Monoclinic Li2CoOF3 from first principles

The starting structure is Materials Project mp-754749.

VASP relaxed the atoms and the lattice in PBE+U, with PBE PAW potentials (Li_sv, O, F, Co), a 520 eV cutoff, Gaussian smearing of 0.05 eV, U = 3.32 eV on Co d and 5×5×5 k-points along the computed cell's own vectors. r2SCAN was run once at that geometry, with no U, from the same starting spins. The spins are collinear and spin–orbit coupling is left out, so no moment has an orbital part. An atom's moment is the part within a sphere round it, so the atoms' moments needn't add up to the cell's. In a test, such moments on V to Ni lay typically 0.2 to 0.4 μB from measured ordered moments. In a test, a search of spin orders like the one below ended with antiparallel spins for three in four known antiferromagnets, and with parallel ones for seven in eight ferromagnets.

Computing times, on virtual CPUs of a shared Intel Xeon server
Method | k-points | Work | Runs | Total CPU time
PBE+U (VASP) | 5×5×5 | 1 cell of 14 atoms, relaxed | 16 | 38 h
r2SCAN (VASP) | 5×5×5 | 1 cell of 14 atoms, fixed geometry | 1 | 75 min
A total includes any relaxation, mostly from another method's geometry, and further runs for band edges, spin states, other properties or references, whose cells and meshes can differ.

The PBE+U formation energy is against the pure elements, each relaxed by the same method but with no U on Co. It includes the fitted corrections of Wang et al. (2021) that the Materials Project uses: −0.687 eV for each O, −0.462 eV for each F and −1.638 eV for each Co. In a test on known compounds, such values lay typically 0.05 eV per atom from measured enthalpies, and over 0.18 in one case of ten. It doesn't show whether the crystal is stable against other compounds.

Property | Method and value
Net spin moment of the 14-atom cell | PBE+U gives 0.00 μB, r2SCAN gives 0.00 μB
Formation energy | PBE+U gives −2.528 eV/atom
Volume | PBE+U gives 10.44 Å³ per atom

In PBE+U the state given has antiparallel spins that cancel, and a gap at the computed k-points. Its spins started with sizes of 4 μB on Co. The crystal was first relaxed from a start with parallel spins, and two other patterns of signs were then tried at that geometry. The lower lay 133 meV per atom of Co below the first state, so it was relaxed in its turn and is the one given. The first had parallel spins, with a net moment of 8.00 μB for this cell. An order that wasn't tried may lie lower. The same was done from low starting moments on Co, which ended 23 meV per atom higher, with up to 1.9 μB on Co. The relaxation kept the symmetry of the atoms and their starting spins. Any distortions of under 0.02 Å were then averaged out.

The crystal is monoclinic (C2/m). Its 14-atom cell in JSON:
{"lattice_angstrom": [[5.1672, -2.9107, 0.0008], [5.1672, 2.9107, 0.0008], [-3.226, 0.0, 4.8609]], "species": ["Li", "Li", "Li", "Li", "O", "O", "F", "F", "F", "F", "F", "F", "Co", "Co"], "fractional": [[0.5, 0.5, 0.5], [0.5, 0.5, 0.0], [0.1165, 0.1165, 0.3881], [0.8835, 0.8835, 0.6119], [0.75, 0.75, 0.1886], [0.25, 0.25, 0.8114], [0.7428, 0.7428, 0.731], [0.2572, 0.2572, 0.269], [0.2764, 0.75, 0.7618], [0.75, 0.2764, 0.7618], [0.25, 0.7236, 0.2382], [0.7236, 0.25, 0.2382], [0.0, 0.5, 0.0], [0.5, 0.0, 0.0]]}

Spin moments in μB, in the same order of atoms:
PBE+U: 0.00 0.00 0.00 0.00 0.00 0.00 0.00 0.00 −0.05 0.05 0.05 −0.05 3.03 −3.03
r2SCAN: 0.00 0.00 0.00 0.00 0.00 0.00 0.00 0.00 −0.05 0.05 0.05 −0.05 2.89 −2.89